Relaxed structures: Hf3SnO8

Biaxial strain was applied to Hf3SnO8 in the (001) plane. Positive strain is tensile. Indices refer to the conventional cell of the ordered crystal (Amm2). On the tetragonal axes of the simpler crystal in which Sn and Hf aren't told apart, (001) is of the type {001}. The atoms and the rest of the lattice relaxed, so that the only stress is the imposed one.

Hf3SnO8 (Amm2), +1.2% biaxial strain in the (001) plane, relaxed in LDA (VASP):
{"group": "Amm2", "cell": {"a": 3.558, "b": 7.188, "c": 10.24}, "sites": [["Hf", "2b", 0.5, 0, 0.9979], ["Hf", "4d", 0, 0.2496, 0.7497], ["O", "2a", 0, 0, 0.1521], ["O", "2a", 0, 0, 0.4003], ["O", "2a", 0, 0, 0.6537], ["O", "2a", 0, 0, 0.9016], ["O", "4e", 0.5, 0.2444, 0.8473], ["O", "4e", 0.5, 0.25, 0.5983], ["Sn", "2b", 0.5, 0, 0.5037]]}

Hf3SnO8 (Amm2), +2.4% biaxial strain in the (001) plane, relaxed in LDA (VASP):
{"group": "Amm2", "cell": {"a": 3.6, "b": 7.273, "c": 10.19}, "sites": [["Hf", "2b", 0.5, 0, 0.9973], ["Hf", "4d", 0, 0.2498, 0.7498], ["O", "2a", 0, 0, 0.153], ["O", "2a", 0, 0, 0.4007], ["O", "2a", 0, 0, 0.6544], ["O", "2a", 0, 0, 0.9024], ["O", "4e", 0.5, 0.2429, 0.8464], ["O", "4e", 0.5, 0.2498, 0.0977], ["Sn", "2b", 0.5, 0, 0.5046]]}

Hf3SnO8 (Amm2), +3.6% biaxial strain in the (001) plane, relaxed in LDA (VASP):
{"group": "Amm2", "cell": {"a": 3.642, "b": 7.358, "c": 10.147}, "sites": [["Hf", "2b", 0.5, 0, 0.9966], ["Hf", "4d", 0, 0.25, 0.7499], ["O", "2a", 0, 0, 0.154], ["O", "2a", 0, 0, 0.4012], ["O", "2a", 0, 0, 0.6552], ["O", "2a", 0, 0, 0.9034], ["O", "4e", 0.5, 0.241, 0.8453], ["O", "4e", 0.5, 0.2495, 0.0968], ["Sn", "2b", 0.5, 0, 0.5058]]}

Hf3SnO8 (Amm2), +3.6% biaxial strain in the (001) plane, other dimensions held, relaxed in LDA (VASP):
{"group": "Amm2", "cell": {"a": 3.642, "b": 7.358, "c": 10.298}, "sites": [["Hf", "2b", 0.5, 0, 0.9962], ["Hf", "4d", 0, 0.2499, 0.2499], ["O", "2a", 0, 0, 0.156], ["O", "2a", 0, 0, 0.403], ["O", "2a", 0, 0, 0.657], ["O", "2a", 0, 0, 0.9054], ["O", "4e", 0.5, 0.2399, 0.8431], ["O", "4e", 0.5, 0.2492, 0.095], ["Sn", "2b", 0.5, 0, 0.5066]]}
